Relaxed structures: La2Ni3PtGe4

In La2Ni3PtGe4, one Ge atom in 12 (site 1 of 3) was replaced by Al, Si or As. All runs used one cell of 30 atoms, in which the atoms and the lattice relaxed.

La2Ni3PtGe4 (C222), relaxed in r2SCAN:
{"group": "C222", "cell": {"a": 5.965, "b": 5.974, "c": 9.876}, "sites": [["Ge", "2c", 0, 0.5, 0.5], ["Ge", "2d", 0, 0, 0.5], ["Ge", "4k", 0.25, 0.25, 0.8633], ["La", "4k", 0.25, 0.25, 0.2561], ["Ni", "2a", 0, 0, 0], ["Ni", "4k", 0.25, 0.25, 0.6186], ["Pt", "2b", 0, 0.5, 0]]}

La2Ni3PtGe4 (C222), relaxed in PBEsol:
{"group": "C222", "cell": {"a": 5.908, "b": 5.921, "c": 9.813}, "sites": [["Ge", "2c", 0, 0.5, 0.5], ["Ge", "2d", 0, 0, 0.5], ["Ge", "4k", 0.25, 0.25, 0.8618], ["La", "4k", 0.25, 0.25, 0.2561], ["Ni", "2a", 0, 0, 0], ["Ni", "4k", 0.25, 0.25, 0.6193], ["Pt", "2b", 0, 0.5, 0]]}

Al substituting for Ge (site 1 of 3) in La2Ni3PtGe4 (C222), 1 in 12, relaxed in r2SCAN:
{"group": "C222", "cell": {"a": 5.941, "b": 17.858, "c": 9.953}, "sites": [["Al", "2c", 0, 0.5, 0.5], ["Ge", "2d", 0, 0, 0.5], ["Ge", "4h", 0, 0.1657, 0.5], ["Ge", "4h", 0, 0.3378, 0.5], ["Ge", "4k", 0.25, 0.25, 0.1394], ["Ge", "8l", 0.2484, 0.416, 0.8645], ["La", "4k", 0.25, 0.25, 0.7407], ["La", "8l", 0.2478, 0.0836, 0.2533], ["Ni", "2a", 0, 0, 0], ["Ni", "4g", 0, 0.3316, 0], ["Ni", "4k", 0.25, 0.25, 0.3846], ["Ni", "8l", 0.2458, 0.0832, 0.6236], ["Pt", "2b", 0, 0.5, 0], ["Pt", "4g", 0, 0.1677, 0]]}

Al substituting for Ge (site 1 of 3) in La2Ni3PtGe4 (C222), 1 in 12, relaxed in PBEsol:
{"group": "C222", "cell": {"a": 5.887, "b": 17.698, "c": 9.888}, "sites": [["Al", "2c", 0, 0.5, 0.5], ["Ge", "2d", 0, 0, 0.5], ["Ge", "4h", 0, 0.1661, 0.5], ["Ge", "4h", 0, 0.3371, 0.5], ["Ge", "4k", 0.25, 0.25, 0.1407], ["Ge", "8l", 0.2482, 0.4161, 0.863], ["La", "4k", 0.25, 0.25, 0.7412], ["La", "8l", 0.2475, 0.0836, 0.2534], ["Ni", "2a", 0, 0, 0], ["Ni", "4g", 0, 0.3318, 0], ["Ni", "4k", 0.25, 0.25, 0.3831], ["Ni", "8l", 0.2457, 0.0834, 0.6238], ["Pt", "2b", 0, 0.5, 0], ["Pt", "4g", 0, 0.1676, 0]]}

Si substituting for Ge (site 1 of 3) in La2Ni3PtGe4 (C222), 1 in 12, relaxed in r2SCAN:
{"group": "C222", "cell": {"a": 5.945, "b": 17.87, "c": 9.886}, "sites": [["Ge", "2d", 0, 0, 0.5], ["Ge", "4h", 0, 0.1652, 0.5], ["Ge", "4h", 0, 0.3346, 0.5], ["Ge", "4k", 0.25, 0.25, 0.1379], ["Ge", "8l", 0.25, 0.4166, 0.8628], ["La", "4k", 0.25, 0.25, 0.7423], ["La", "8l", 0.2497, 0.4169, 0.2563], ["Ni", "2a", 0, 0, 0], ["Ni", "4g", 0, 0.3331, 0], ["Ni", "4k", 0.25, 0.25, 0.383], ["Ni", "8l", 0.2446, 0.419, 0.6171], ["Pt", "2b", 0, 0.5, 0], ["Pt", "4g", 0, 0.1669, 0], ["Si", "2c", 0, 0.5, 0.5]]}

Si substituting for Ge (site 1 of 3) in La2Ni3PtGe4 (C222), 1 in 12, relaxed in PBEsol:
{"group": "C222", "cell": {"a": 5.891, "b": 17.715, "c": 9.817}, "sites": [["Ge", "2d", 0, 0, 0.5], ["Ge", "4h", 0, 0.1653, 0.5], ["Ge", "4h", 0, 0.3344, 0.5], ["Ge", "4k", 0.25, 0.25, 0.1392], ["Ge", "8l", 0.25, 0.4166, 0.8612], ["La", "4k", 0.25, 0.25, 0.7426], ["La", "8l", 0.2497, 0.4169, 0.2564], ["Ni", "2a", 0, 0, 0], ["Ni", "4g", 0, 0.3332, 0], ["Ni", "4k", 0.25, 0.25, 0.382], ["Ni", "8l", 0.2448, 0.4189, 0.6179], ["Pt", "2b", 0, 0.5, 0], ["Pt", "4g", 0, 0.1668, 0], ["Si", "2c", 0, 0.5, 0.5]]}

As substituting for Ge (site 1 of 3) in La2Ni3PtGe4 (C222), 1 in 12, relaxed in r2SCAN:
{"group": "C222", "cell": {"a": 5.993, "b": 17.964, "c": 9.818}, "sites": [["As", "2c", 0, 0.5, 0.5], ["Ge", "2d", 0, 0, 0.5], ["Ge", "4h", 0, 0.1676, 0.5], ["Ge", "4h", 0, 0.3302, 0.5], ["Ge", "4k", 0.25, 0.25, 0.1342], ["Ge", "8l", 0.25, 0.4172, 0.8623], ["La", "4k", 0.25, 0.25, 0.7464], ["La", "8l", 0.2498, 0.4168, 0.2575], ["Ni", "2a", 0, 0, 0], ["Ni", "4g", 0, 0.3345, 0], ["Ni", "4k", 0.25, 0.25, 0.3789], ["Ni", "8l", 0.2471, 0.4162, 0.6149], ["Pt", "2b", 0, 0.5, 0], ["Pt", "4g", 0, 0.1654, 0]]}

As substituting for Ge (site 1 of 3) in La2Ni3PtGe4 (C222), 1 in 12, relaxed in PBEsol:
{"group": "C222", "cell": {"a": 5.934, "b": 17.802, "c": 9.757}, "sites": [["As", "2c", 0, 0.5, 0.5], ["Ge", "2d", 0, 0, 0.5], ["Ge", "4h", 0, 0.1673, 0.5], ["Ge", "4h", 0, 0.3307, 0.5], ["Ge", "4k", 0.25, 0.25, 0.1359], ["Ge", "8l", 0.2496, 0.0829, 0.861], ["La", "4k", 0.25, 0.25, 0.7459], ["La", "8l", 0.2495, 0.4168, 0.2574], ["Ni", "2a", 0, 0, 0], ["Ni", "4g", 0, 0.3344, 0], ["Ni", "4k", 0.25, 0.25, 0.3786], ["Ni", "8l", 0.2471, 0.4165, 0.6162], ["Pt", "2b", 0, 0.5, 0], ["Pt", "4g", 0, 0.1657, 0]]}
